Relaxed structures: YPdBC

One point defect at a time was put into YPdBC: B vacancy; B-on-C antisite; Pd-on-Y antisite. The perfect cell has 32 atoms. Its lattice was held, and the atoms relaxed.

YPdBC (P4/nmm), relaxed in r2SCAN:
{"group": "P4/nmm", "origin": 2, "cell": {"a": 3.739, "c": 7.769}, "sites": [["B", "2c", 0.25, 0.25, 0.8398], ["C", "2c", 0.25, 0.25, 0.6502], ["Pd", "2a", 0.25, 0.75, 0], ["Y", "2c", 0.25, 0.25, 0.3414]]}

YPdBC (P4/nmm), relaxed in PBEsol:
{"group": "P4/nmm", "origin": 2, "cell": {"a": 3.708, "c": 7.711}, "sites": [["B", "2c", 0.25, 0.25, 0.8407], ["C", "2c", 0.25, 0.25, 0.6489], ["Pd", "2a", 0.25, 0.75, 0], ["Y", "2c", 0.25, 0.25, 0.3411]]}

YPdBC (P4/nmm), relaxed in r2SCAN+rVV10:
{"group": "P4/nmm", "origin": 2, "cell": {"a": 3.727, "c": 7.755}, "sites": [["B", "2c", 0.25, 0.25, 0.8397], ["C", "2c", 0.25, 0.25, 0.6498], ["Pd", "2a", 0.25, 0.75, 0], ["Y", "2c", 0.25, 0.25, 0.3411]]}

A neutral B vacancy in YPdBC (P4/nmm), 32-atom cell, relaxed in r2SCAN:
{"group": "I4mm", "cell": {"a": 7.478, "c": 15.538}, "sites": [["B", "2a", 0, 0, 0.92], ["B", "4b", 0, 0.5, 0.4186], ["B", "8c", 0.2452, 0.2452, 0.5812], ["C", "2a", 0, 0, 0.3236], ["C", "2a", 0, 0, 0.826], ["C", "4b", 0, 0.5, 0.3246], ["C", "8c", 0.2493, 0.2493, 0.1749], ["Pd", "8d", 0, 0.2476, 0.4997], ["Pd", "8d", 0, 0.2501, 0.9994], ["Y", "2a", 0, 0, 0.173], ["Y", "2a", 0, 0, 0.6724], ["Y", "4b", 0, 0.5, 0.1684], ["Y", "8c", 0.2432, 0.2432, 0.3303]]}

A neutral B vacancy in YPdBC (P4/nmm), 32-atom cell, relaxed in PBEsol:
{"group": "I4mm", "cell": {"a": 7.416, "c": 15.423}, "sites": [["B", "2a", 0, 0, 0.9207], ["B", "4b", 0, 0.5, 0.419], ["B", "8c", 0.2457, 0.2457, 0.5806], ["C", "2a", 0, 0, 0.3261], ["C", "2a", 0, 0, 0.8253], ["C", "4b", 0, 0.5, 0.3237], ["C", "8c", 0.2493, 0.2493, 0.1756], ["Pd", "8d", 0, 0.247, 0.4986], ["Pd", "8d", 0, 0.2503, 0.9999], ["Y", "2a", 0, 0, 0.1736], ["Y", "2a", 0, 0, 0.6714], ["Y", "4b", 0, 0.5, 0.1681], ["Y", "8c", 0.2448, 0.2448, 0.3306]]}

A neutral B vacancy in YPdBC (P4/nmm), 32-atom cell, relaxed in r2SCAN+rVV10:
{"group": "I4mm", "cell": {"a": 7.454, "c": 15.511}, "sites": [["B", "2a", 0, 0, 0.92], ["B", "4b", 0, 0.5, 0.4185], ["B", "8c", 0.2452, 0.2452, 0.5813], ["C", "2a", 0, 0, 0.3246], ["C", "2a", 0, 0, 0.8258], ["C", "4b", 0, 0.5, 0.3243], ["C", "8c", 0.2493, 0.2493, 0.1752], ["Pd", "8d", 0, 0.2473, 0.4992], ["Pd", "8d", 0, 0.2502, 0.9996], ["Y", "2a", 0, 0, 0.1733], ["Y", "2a", 0, 0, 0.672], ["Y", "4b", 0, 0.5, 0.1681], ["Y", "8c", 0.2436, 0.2436, 0.3306]]}

A neutral B-on-C antisite in YPdBC (P4/nmm), 32-atom cell, relaxed in r2SCAN:
{"group": "I4mm", "cell": {"a": 7.478, "c": 15.538}, "sites": [["B", "2a", 0, 0, 0.324], ["B", "2a", 0, 0, 0.4255], ["B", "2a", 0, 0, 0.9196], ["B", "4b", 0, 0.5, 0.4188], ["B", "8c", 0.248, 0.248, 0.581], ["C", "2a", 0, 0, 0.825], ["C", "4b", 0, 0.5, 0.3249], ["C", "8c", 0.2491, 0.2491, 0.6752], ["Pd", "8d", 0, 0.2499, 0.9996], ["Pd", "8d", 0, 0.251, 0.5005], ["Y", "2a", 0, 0, 0.1649], ["Y", "2a", 0, 0, 0.6703], ["Y", "4b", 0, 0.5, 0.1704], ["Y", "8c", 0.2488, 0.2488, 0.8294]]}

A neutral B-on-C antisite in YPdBC (P4/nmm), 32-atom cell, relaxed in PBEsol:
{"group": "I4mm", "cell": {"a": 7.416, "c": 15.423}, "sites": [["B", "2a", 0, 0, 0.3231], ["B", "2a", 0, 0, 0.426], ["B", "2a", 0, 0, 0.9203], ["B", "4b", 0, 0.5, 0.4194], ["B", "8c", 0.2483, 0.2483, 0.5805], ["C", "2a", 0, 0, 0.8244], ["C", "4b", 0, 0.5, 0.3242], ["C", "8c", 0.2493, 0.2493, 0.6759], ["Pd", "8d", 0, 0.2499, 0.9997], ["Pd", "8d", 0, 0.2509, 0.5003], ["Y", "2a", 0, 0, 0.1643], ["Y", "2a", 0, 0, 0.67], ["Y", "4b", 0, 0.5, 0.1703], ["Y", "8c", 0.2482, 0.2482, 0.8297]]}

A neutral B-on-C antisite in YPdBC (P4/nmm), 32-atom cell, relaxed in r2SCAN+rVV10:
{"group": "I4mm", "cell": {"a": 7.454, "c": 15.511}, "sites": [["B", "2a", 0, 0, 0.3236], ["B", "2a", 0, 0, 0.4252], ["B", "2a", 0, 0, 0.9196], ["B", "4b", 0, 0.5, 0.4188], ["B", "8c", 0.248, 0.248, 0.5811], ["C", "2a", 0, 0, 0.8248], ["C", "4b", 0, 0.5, 0.3247], ["C", "8c", 0.2492, 0.2492, 0.6754], ["Pd", "8d", 0, 0.25, 0.9996], ["Pd", "8d", 0, 0.251, 0.5004], ["Y", "2a", 0, 0, 0.1646], ["Y", "2a", 0, 0, 0.6701], ["Y", "4b", 0, 0.5, 0.1702], ["Y", "8c", 0.2487, 0.2487, 0.8296]]}

A neutral Pd-on-Y antisite in YPdBC (P4/nmm), 32-atom cell, relaxed in r2SCAN:
32
Lattice="0 7.4775 0 -7.4775 0 0 3.7388 3.7388 7.7691" pbc="T T T"
Pd -5.64 1.86 0.035
Pd -5.64 5.614 0.035
Pd -0.032 7.475 0.028
Pd -3.77 7.475 0.071
B -3.76 1.881 1.241
B -0.057 1.887 1.228
B -3.76 5.593 1.241
B -0.057 5.586 1.228
Y -5.662 3.737 2.626
Y -1.859 7.475 2.629
C -3.728 1.903 2.706
C -0.128 1.964 2.673
Y -1.923 3.737 2.653
C -0.128 5.509 2.673
C -3.728 5.57 2.706
Pd -4.992 7.475 3.043
C 1.845 3.737 5.035
C -1.837 7.475 5.041
C 1.888 7.475 5.018
C -1.89 3.737 5.068
Y -3.752 5.608 5.1
Y 0.007 5.623 5.051
Y -3.752 9.343 5.1
Y 0.007 9.328 5.051
B -1.891 3.737 6.526
B 1.828 3.737 6.512
B -1.875 7.475 6.514
B 1.864 7.475 6.468
Pd 1.836 5.608 7.722
Pd -3.756 7.475 7.726
Pd 1.836 9.343 7.722
Pd -0.032 7.475 7.758

A neutral Pd-on-Y antisite in YPdBC (P4/nmm), 32-atom cell, relaxed in PBEsol:
32
Lattice="0 7.4155 0 -7.4155 0 0 3.7078 3.7078 7.7114" pbc="T T T"
Pd -5.594 1.845 0.037
Pd -5.594 5.566 0.037
Pd -0.033 7.413 0.024
Pd -3.739 7.413 0.072
B -3.727 1.866 1.222
B -0.054 1.87 1.211
B -3.727 5.546 1.222
B -0.054 5.542 1.211
Y -5.625 3.706 2.605
Y -1.917 3.706 2.629
Y -1.829 7.413 2.608
C -3.705 1.864 2.701
C -0.125 1.947 2.667
C -3.705 5.548 2.701
C -0.125 5.464 2.667
Pd -4.93 7.413 2.999
C 1.883 7.413 4.945
C -1.876 3.706 5.02
C 1.829 3.706 4.987
Y -0.001 5.569 5.027
C -1.821 7.413 4.994
Y -0.001 9.258 5.027
Y -3.717 5.558 5.075
Y -3.717 9.269 5.075
B 1.844 7.413 6.407
B -1.876 3.706 6.489
B 1.811 3.706 6.472
B -1.862 7.413 6.475
Pd 1.821 5.566 7.665
Pd -0.029 7.413 7.702
Pd 3.687 7.413 7.668
Pd 1.821 9.261 7.665

A neutral Pd-on-Y antisite in YPdBC (P4/nmm), 32-atom cell, relaxed in r2SCAN+rVV10:
32
Lattice="0 7.4536 0 -7.4536 0 0 3.7268 3.7268 7.7554" pbc="T T T"
Pd -5.62 1.853 0.035
Pd -5.62 5.596 0.035
Pd -0.031 7.452 0.028
Pd -3.757 7.452 0.07
B -3.747 1.874 1.239
B -0.053 1.879 1.227
B -3.747 5.575 1.239
B -0.053 5.571 1.227
Y -5.643 3.725 2.619
Y -1.917 3.725 2.645
Y -1.854 7.452 2.622
C -3.716 1.892 2.705
C -0.119 1.952 2.673
C -0.119 5.497 2.673
C -3.716 5.557 2.705
Pd -5.004 7.452 3.023
C 1.841 3.725 5.023
Y 0.006 5.604 5.048
C -1.836 7.452 5.029
C 1.88 7.452 5.002
Y 0.006 9.299 5.048
C -1.883 3.725 5.054
Y -3.74 5.591 5.094
Y -3.74 9.312 5.094
B -1.885 3.725 6.514
B 1.824 3.725 6.501
B -1.87 7.452 6.503
B 1.856 7.452 6.454
Pd 1.832 5.591 7.711
Pd -3.744 7.452 7.713
Pd -0.031 7.452 7.746
Pd 1.832 9.312 7.711
